Relaxed structures: CaRuZn

In CaRuZn, one Ca atom in 12 was replaced by Mg or Zr. All runs used one cell of 36 atoms, in which the atoms and the lattice relaxed.

Mg substituting for Ca in CaRuZn (C2/m), 1 in 12, relaxed in r2SCAN:
36
Lattice="5.1336 0 7.6554 5.1368 0 -7.6576 -2.5668 8.1423 -3.8277" pbc="T T T"
Ca 2.566 6.793 -6.769
Ru 1.287 4.074 -5.734
Ru 3.85 4.077 -5.739
Ca 5.187 1.357 -4.771
Ca 0.004 6.825 -4.706
Ca 5.133 6.803 -4.717
Zn 2.567 0.017 -3.83
Zn 2.567 2.697 -3.83
Zn 2.568 5.437 -3.82
Ca 0.003 4.083 -2.93
Ca 5.132 4.063 -2.941
Ru 1.302 1.357 -1.886
Ru 3.833 1.357 -1.886
Ru 6.43 1.357 -1.912
Ru 8.978 1.357 -1.914
Ru -1.274 6.817 -1.929
Ru 1.275 6.819 -1.925
Ru 3.853 6.782 -1.906
Ru 6.417 6.779 -1.911
Ca 2.57 4.031 -0.878
Ca 7.7 4.054 -0.889
Zn 0.041 0.022 0.011
Zn 5.095 0.025 0.015
Zn 0.041 2.692 0.011
Zn 5.095 2.689 0.015
Zn 0 5.424 -0.008
Zn 5.135 5.419 0.008
Mg 2.569 1.357 0.852
Ca 7.703 1.357 0.905
Ca 2.57 6.774 0.898
Ru 1.293 4.039 1.899
Ru 3.842 4.037 1.903
Ca 5.085 1.357 2.894
Zn 2.568 0.006 3.817
Zn 2.568 2.708 3.817
Zn 2.567 5.432 3.82

Mg substituting for Ca in CaRuZn (C2/m), 1 in 12, relaxed in PBEsol:
36
Lattice="5.1129 0 7.5895 5.1157 0 -7.5913 -2.5565 8.056 -3.7947" pbc="T T T"
Ca 2.556 6.721 -6.704
Ru 1.28 4.029 -5.686
Ru 3.836 4.032 -5.69
Ca 5.158 1.343 -4.728
Ca 0.003 6.75 -4.67
Ca 5.113 6.727 -4.683
Zn 2.557 0.013 -3.796
Zn 2.557 2.673 -3.796
Zn 2.557 5.377 -3.789
Ca 0.003 4.038 -2.9
Ca 5.112 4.021 -2.909
Ru 1.294 1.343 -1.871
Ru 3.819 1.343 -1.871
Ru 6.4 1.343 -1.895
Ru 8.946 1.343 -1.897
Ru -1.27 6.745 -1.911
Ru 1.27 6.746 -1.908
Ru 3.836 6.712 -1.891
Ru 6.392 6.709 -1.895
Ca 2.559 3.992 -0.876
Ca 7.669 4.014 -0.889
Zn 0.034 0.017 0.009
Zn 5.081 0.02 0.012
Zn 0.034 2.668 0.009
Zn 5.081 2.666 0.012
Zn 0.001 5.368 -0.008
Zn 5.113 5.364 0.006
Mg 2.559 1.343 0.86
Ca 7.672 1.343 0.899
Ca 2.559 6.703 0.895
Ru 1.287 3.997 1.884
Ru 3.826 3.995 1.887
Ca 5.072 1.343 2.87
Zn 2.558 0.008 3.785
Zn 2.558 2.677 3.785
Zn 2.557 5.374 3.787

Mg substituting for Ca in CaRuZn (C2/m), 1 in 12, relaxed in HSE06:
36
Lattice="5.1081 0 7.7329 5.1115 0 -7.7353 -2.554 8.2062 -3.8665" pbc="T T T"
Ca 2.552 6.848 -6.844
Ru 1.284 4.107 -5.791
Ru 3.826 4.111 -5.798
Ca 5.166 1.368 -4.819
Ca 5.107 6.859 -4.758
Ca 0.005 6.884 -4.746
Zn 2.554 0.021 -3.865
Zn 2.554 2.715 -3.865
Zn 2.556 5.483 -3.857
Ca 0.004 4.117 -2.964
Ca 5.106 4.094 -2.977
Ru 1.292 1.368 -1.904
Ru 3.816 1.368 -1.901
Ru 6.412 1.368 -1.933
Ru 8.922 1.368 -1.937
Ru 3.838 6.835 -1.924
Ru 6.38 6.83 -1.931
Ru -1.269 6.866 -1.949
Ru 1.27 6.869 -1.943
Ca 2.559 4.058 -0.88
Ca 7.661 4.082 -0.892
Zn 0.046 0.025 0.013
Zn 5.065 0.03 0.018
Zn 0.046 2.711 0.013
Zn 5.065 2.706 0.018
Zn -0.001 5.465 -0.011
Zn 5.111 5.458 0.009
Mg 2.556 1.368 0.849
Ca 7.666 1.368 0.909
Ca 2.558 6.824 0.903
Ru 1.285 4.075 1.917
Ru 3.824 4.073 1.924
Ca 5.055 1.368 2.924
Zn 2.556 0 3.852
Zn 2.556 2.736 3.852
Zn 2.553 5.477 3.856

Zr substituting for Ca in CaRuZn (C2/m), 1 in 12, relaxed in r2SCAN:
36
Lattice="5.1654 0 7.6598 5.1656 0 -7.6599 -2.5827 8.1001 -3.8299" pbc="T T T"
Zn 5.159 5.416 -7.664
Ca 2.597 6.756 -6.757
Ru 1.299 4.038 -5.733
Ru 3.869 4.058 -5.743
Ca 0.005 6.701 -4.766
Ca 5.176 1.35 -4.742
Ca 5.159 6.764 -4.722
Zn 2.587 0.006 -3.809
Zn 2.587 2.694 -3.809
Zn 2.588 5.413 -3.814
Zn 7.742 5.384 -3.834
Ca -0.016 4.043 -2.922
Ca 5.18 4.044 -2.927
Ru -1.269 6.836 -1.967
Ru 1.267 6.859 -1.958
Ru 6.483 1.35 -1.893
Ru 9.016 1.35 -1.891
Ru 6.451 6.742 -1.913
Ru 3.882 6.762 -1.903
Ru 1.308 1.35 -1.832
Ru 3.844 1.35 -1.829
Ca 7.742 4.036 -0.892
Ca 2.588 4.099 -0.936
Zn 0.02 0.016 0.016
Zn 5.149 0.031 0.019
Zn 0.02 2.684 0.016
Zn 5.149 2.669 0.019
Zn 5.17 5.387 0.015
Zr 2.586 1.35 0.786
Ca 7.753 1.35 0.924
Ca 2.567 6.757 0.908
Ru 3.85 3.941 1.872
Ru 1.314 3.964 1.863
Ca 5.157 1.35 2.934
Zn 2.578 0.036 3.803
Zn 2.578 2.664 3.803

Zr substituting for Ca in CaRuZn (C2/m), 1 in 12, relaxed in PBEsol:
36
Lattice="5.1376 0 7.5929 5.1378 0 -7.593 -2.5688 8.0201 -3.7964" pbc="T T T"
Ca 2.582 6.688 -6.693
Ru 1.29 3.997 -5.683
Ru 3.852 4.016 -5.692
Ca 5.143 1.337 -4.702
Ca 0.004 6.635 -4.726
Ca 5.133 6.696 -4.688
Zn 2.574 0.004 -3.775
Zn 2.574 2.669 -3.775
Zn 2.573 5.359 -3.785
Ca -0.014 4.003 -2.893
Ca 5.151 4.005 -2.897
Ru 6.439 1.337 -1.878
Ru 8.974 1.337 -1.877
Ru 3.859 6.696 -1.887
Ru 6.421 6.678 -1.896
Ru -1.266 6.769 -1.947
Ru 1.263 6.79 -1.938
Ru 1.304 1.337 -1.818
Ru 3.825 1.337 -1.817
Ca 7.702 3.998 -0.891
Ca 2.573 4.058 -0.93
Zn 0.016 0.015 0.013
Zn 5.124 0.028 0.018
Zn 5.124 2.645 0.018
Zn 0.016 2.658 0.013
Zn 5.142 5.335 0.012
Zn -0.005 5.365 -0.007
Zr 2.571 1.337 0.796
Ca 7.711 1.337 0.916
Ca 2.555 6.69 0.903
Ru 1.302 3.925 1.85
Ru 3.832 3.904 1.858
Ca 5.134 1.337 2.906
Zn 2.564 0.037 3.772
Zn 2.564 2.636 3.772
Zn 2.564 5.329 3.789

Zr substituting for Ca in CaRuZn (C2/m), 1 in 12, relaxed in HISS (doubtful: this method may have relaxed the cell to another structure than the given one):
36
Lattice="5.2274 0 7.7216 5.1787 0 -7.6887 -2.6137 8.1503 -3.8608" pbc="T T T"
Zn 5.212 0.013 -7.608
Zn 5.212 2.703 -7.608
Zn 5.176 5.398 -7.613
Ca 2.592 6.825 -6.823
Ru 3.714 4.079 -5.787
Ca -0.014 6.748 -4.786
Ca 5.231 1.358 -4.716
Ca 5.179 6.792 -4.737
Zn 2.589 5.459 -3.852
Zn 2.576 2.719 -3.839
Zn 7.789 5.469 -3.752
Ca 5.206 4.042 -2.962
Ca -0.019 4.091 -2.933
Ru -1.094 6.945 -2.018
Ru 1.331 6.898 -1.965
Ru 1.208 1.358 -1.881
Ru 6.705 1.358 -1.858
Ru 9.114 1.358 -1.86
Ru 3.879 6.788 -1.927
Ru 6.328 6.788 -1.926
Ru 3.593 1.358 -1.718
Ca 2.6 4.119 -0.925
Ca 7.793 4.075 -0.877
Zn 5.181 0.059 -0.048
Zn 5.181 2.658 -0.048
Zn 5.203 5.408 0.009
Zn 5.19 8.148 0.022
Zr 2.599 1.358 0.791
Ca 7.813 1.358 0.946
Ca 2.594 6.776 0.928
Ru 1.52 3.922 1.843
Ru 3.945 3.969 1.895
Ru 6.493 4.079 1.933
Ca 5.198 1.358 2.952
Zn 2.631 0.018 3.86
Zn 2.631 2.699 3.86

Zr substituting for Ca in CaRuZn (C2/m), 1 in 12, relaxed in HSE06 (doubtful: this method may have relaxed the cell to another structure than the given one):
36
Lattice="5.2507 0 7.7085 5.2031 0 -7.6764 -2.6253 8.173 -3.8543" pbc="T T T"
Zn 5.224 0.01 -7.593
Zn 5.224 2.714 -7.593
Zn 5.211 5.399 -7.578
Ca 2.606 6.841 -6.841
Ru 3.704 4.091 -5.792
Ca -0.006 6.773 -4.778
Ca 5.252 1.362 -4.712
Ca 5.198 6.808 -4.737
Zn 2.599 5.476 -3.854
Zn 2.583 2.723 -3.833
Zn 7.836 5.498 -3.724
Ca 5.231 4.057 -2.987
Ca -0.014 4.104 -2.92
Ru -1.069 6.987 -2.029
Ru 1.234 1.362 -1.874
Ru 9.148 1.362 -1.852
Ru 3.875 6.807 -1.917
Ru 6.33 6.807 -1.938
Ru 1.364 6.913 -1.949
Ru 6.702 1.362 -1.848
Ru 3.64 1.362 -1.728
Ca 2.62 4.124 -0.924
Ca 7.824 4.089 -0.883
Zn 5.202 0.053 -0.042
Zn 5.202 2.671 -0.042
Zn 5.224 5.422 0
Zr 2.584 1.362 0.798
Ca 7.846 1.362 0.945
Ca 2.611 6.794 0.934
Ru 1.556 3.91 1.825
Ru 3.989 3.985 1.906
Ru 6.501 4.09 1.937
Ca 5.22 1.362 2.955
Zn 2.652 0.023 3.858
Zn 7.834 0.002 3.875
Zn 2.652 2.702 3.858
